Crystal record: MgNiB (P6222)

The starting structure is that of MgIrB (P6222), with Ir replaced by Ni.

VASP relaxed the atoms and the lattice in PBE, with PBE PAW potentials (B, Mg, Ni_pv), a 520 eV cutoff, Gaussian smearing of 0.1 eV and 6×6×3 k-points along the computed cell's own vectors. The spins are collinear and spin–orbit coupling is left out, so no moment has an orbital part. An atom's moment is the part within a sphere round it, so the atoms' moments needn't add up to the cell's.

Computing times, on virtual CPUs of a shared Intel Xeon server
Method | k-points | Work | Runs | Total CPU time
PBE (VASP) | 6×6×3 | 1 cell of 18 atoms, relaxed | 4 | 31 min
A total includes any relaxation, mostly from another method's geometry, and further runs for band edges, spin states, other properties or references, whose cells and meshes can differ.

The PBE formation energy is against the pure elements, each relaxed by the same method, and has no fitted corrections. In a test on known compounds, such values lay typically 0.05 eV per atom from measured enthalpies, and over 0.18 in one case of ten. It doesn't show whether the crystal is stable against other compounds.

The crystal is hexagonal, P6222 (No. 180), with a = 5.044 Å, c = 9.244 Å. These and the sites are of the conventional cell, and the computed one has 18 atoms.

Element | Site | Position | Spin moment in PBE (μB)
B | 6j | 0.1978, 0.5989, 0.1667 | 0.00
Mg | 3c | 1/2, 0, 0 | 0.00
Mg | 3b | 0, 0, 0.1667 | 0.00
Ni | 6f | 1/2, 0, 0.2922 | 0.00

Property | Method and value
Net spin moment of the 18-atom cell | PBE gives 0.00 μB
Formation energy | PBE gives −0.169 eV/atom
Volume | PBE gives 11.31 Å³ per atom

In PBE the state given has no atom with a moment of 0.1 μB or more, and no gap or one of under 0.1 eV. Its spins started with sizes of 1.5 μB on Ni. The crystal was first relaxed from a start with parallel spins, and two other patterns of signs were then tried at that geometry. Both ended with much the same moments as the first. An order that wasn't tried may lie lower. The relaxation kept the symmetry of the atoms and their starting spins. Any distortions of under 0.02 Å were then averaged out.